Relaxed structures: MgZn2O3

Hydrostatic pressure was applied to MgZn2O3. The atoms and the lattice relaxed at each pressure.

MgZn2O3 (Imm2), relaxed in vdW-DF-cx (SIESTA):
{"group": "Imm2", "cell": {"a": 3.26, "b": 9.742, "c": 4.565}, "sites": [["Mg", "2a", 0, 0, 0.9972], ["O", "2b", 0, 0.5, 0.2508], ["O", "4d", 0, 0.1663, 0.2504], ["Zn", "4d", 0, 0.3332, 0.0006]]}

MgZn2O3 (Imm2), at 5 GPa, relaxed in r2SCAN (VASP):
{"group": "Imm2", "cell": {"a": 3.202, "b": 9.567, "c": 4.487}, "sites": [["Mg", "2a", 0, 0, 0.997], ["O", "2b", 0, 0.5, 0.2548], ["O", "4d", 0, 0.165, 0.2483], ["Zn", "4d", 0, 0.3336, 0.0008]]}

MgZn2O3 (Imm2), at 5 GPa, relaxed in PBE (VASP):
{"group": "Imm2", "cell": {"a": 3.24, "b": 9.681, "c": 4.537}, "sites": [["Mg", "2a", 0, 0, 0.9966], ["O", "2b", 0, 0.5, 0.2556], ["O", "4d", 0, 0.1648, 0.2479], ["Zn", "4d", 0, 0.3336, 0.001]]}

MgZn2O3 (Imm2), at 5 GPa, relaxed in vdW-DF-cx (SIESTA):
{"group": "Imm2", "cell": {"a": 3.235, "b": 9.669, "c": 4.475}, "sites": [["Mg", "2a", 0, 0, 0.9964], ["O", "2b", 0, 0.5, 0.2512], ["O", "4d", 0, 0.1658, 0.2501], ["Zn", "4d", 0, 0.3329, 0.0011]]}

MgZn2O3 (Imm2), at 10 GPa, relaxed in r2SCAN (VASP):
{"group": "Imm2", "cell": {"a": 3.174, "b": 9.482, "c": 4.437}, "sites": [["Mg", "2a", 0, 0, 0.9969], ["O", "2b", 0, 0.5, 0.2553], ["O", "4d", 0, 0.1649, 0.248], ["Zn", "4d", 0, 0.3336, 0.0008]]}

MgZn2O3 (Imm2), at 10 GPa, relaxed in PBE (VASP):
{"group": "Imm2", "cell": {"a": 3.209, "b": 9.583, "c": 4.482}, "sites": [["Mg", "2a", 0, 0, 0.9965], ["O", "2b", 0, 0.5, 0.2561], ["O", "4d", 0, 0.1646, 0.2477], ["Zn", "4d", 0, 0.3337, 0.0009]]}

MgZn2O3 (Imm2), at 10 GPa, relaxed in vdW-DF-cx (SIESTA):
{"group": "Imm2", "cell": {"a": 3.19, "b": 9.528, "c": 4.465}, "sites": [["Mg", "2a", 0, 0, 0.9971], ["O", "2b", 0, 0.5, 0.2525], ["O", "4d", 0, 0.1658, 0.2496], ["Zn", "4d", 0, 0.3333, 0.0006]]}

MgZn2O3 (Imm2), at 15 GPa, relaxed in r2SCAN (VASP):
{"group": "Imm2", "cell": {"a": 3.149, "b": 9.404, "c": 4.394}, "sites": [["Mg", "2a", 0, 0, 0.9967], ["O", "2b", 0, 0.5, 0.2558], ["O", "4d", 0, 0.1647, 0.2479], ["Zn", "4d", 0, 0.3336, 0.0008]]}

MgZn2O3 (Imm2), at 15 GPa, relaxed in PBE (VASP):
{"group": "Imm2", "cell": {"a": 3.184, "b": 9.502, "c": 4.428}, "sites": [["Mg", "2a", 0, 0, 0.9964], ["O", "2b", 0, 0.5, 0.2567], ["O", "4d", 0, 0.1645, 0.2476], ["Zn", "4d", 0, 0.3337, 0.0008]]}

MgZn2O3 (Imm2), at 15 GPa, relaxed in vdW-DF-cx (SIESTA):
{"group": "Imm2", "cell": {"a": 3.183, "b": 9.51, "c": 4.357}, "sites": [["Mg", "2a", 0, 0, 0.9964], ["O", "2b", 0, 0.5, 0.2524], ["O", "4d", 0, 0.1655, 0.2496], ["Zn", "4d", 0, 0.333, 0.001]]}

MgZn2O3 (Imm2), at 20 GPa, relaxed in r2SCAN (VASP):
{"group": "Imm2", "cell": {"a": 3.132, "b": 9.343, "c": 4.345}, "sites": [["Mg", "2a", 0, 0, 0.9966], ["O", "2b", 0, 0.5, 0.2564], ["O", "4d", 0, 0.1646, 0.248], ["Zn", "4d", 0, 0.3336, 0.0005]]}

MgZn2O3 (Imm2), at 20 GPa, relaxed in PBE (VASP):
{"group": "Imm2", "cell": {"a": 3.163, "b": 9.433, "c": 4.376}, "sites": [["Mg", "2a", 0, 0, 0.9962], ["O", "2b", 0, 0.5, 0.2572], ["O", "4d", 0, 0.1644, 0.2476], ["Zn", "4d", 0, 0.3337, 0.0007]]}
